Relaxed structures: PbGe

In PbGe, every Pb atom was replaced by Si, Ti or Ta. Each began in the structure of PbGe, and the atoms and the lattice relaxed within its symmetry.

PbGe (R-3m), relaxed in rev-vdW-DF2 (VASP):
{"group": "R-3m", "cell": {"a": 3.475, "c": 31.609}, "sites": [["Ge", "6c", 0, 0, 0.1916], ["Pb", "6c", 0, 0, 0.2837]]}

SiGe (R-3m), unstable to distortion according to a learned potential, relaxed in rev-vdW-DF2 (VASP):
{"group": "R-3m", "cell": {"a": 2.87, "c": 29.84}, "sites": [["Ge", "6c", 0, 0, 0.2138], ["Si", "6c", 0, 0, 0.3001]]}

TiGe (R-3m), unstable to distortion according to a learned potential, relaxed in rev-vdW-DF2 (VASP):
{"group": "R-3m", "cell": {"a": 3.003, "c": 28.641}, "sites": [["Ge", "6c", 0, 0, 0.2051], ["Ti", "6c", 0, 0, 0.2957]]}

TaGe (R-3m), unstable to distortion according to a learned potential, relaxed in rev-vdW-DF2 (VASP):
{"group": "R-3m", "cell": {"a": 2.853, "c": 33.183}, "sites": [["Ge", "6c", 0, 0, 0.2128], ["Ta", "6c", 0, 0, 0.2944]]}

TiGe (R-3m), held on the lattice of PbGe, spin-polarized, relaxed in rev-vdW-DF2 (VASP):
{"group": "R-3m", "cell": {"a": 3.475, "c": 31.608}, "sites": [["Ge", "6c", 0, 0, 0.1979], ["Ti", "6c", 0, 0, 0.3028]]}
